Relaxed structures: HgIn

Biaxial strain was applied to HgIn in the (0001) plane. Positive strain is tensile. The atoms and the rest of the lattice relaxed, so that the only stress is the imposed one.

HgIn (R-3m), -0.75% biaxial strain in the (0001) plane, relaxed in PBE (VASP):
{"group": "R-3m", "cell": {"a": 3.655, "c": 14.075}, "sites": [["Hg", "3a", 0, 0, 0], ["In", "3b", 0, 0, 0.5]]}

HgIn (R-3m), -1.5% biaxial strain in the (0001) plane, relaxed in PBE (VASP):
{"group": "R-3m", "cell": {"a": 3.627, "c": 14.205}, "sites": [["Hg", "3a", 0, 0, 0], ["In", "3b", 0, 0, 0.5]]}

HgIn (R-3m), -2.25% biaxial strain in the (0001) plane, relaxed in PBE (VASP):
{"group": "R-3m", "cell": {"a": 3.6, "c": 14.413}, "sites": [["Hg", "3a", 0, 0, 0], ["In", "3b", 0, 0, 0.5]]}

HgIn (R-3m), -2.25% biaxial strain in the (0001) plane, other dimensions held, relaxed in PBE (VASP):
{"group": "R-3m", "cell": {"a": 3.6, "c": 13.967}, "sites": [["Hg", "3a", 0, 0, 0], ["In", "3b", 0, 0, 0.5]]}
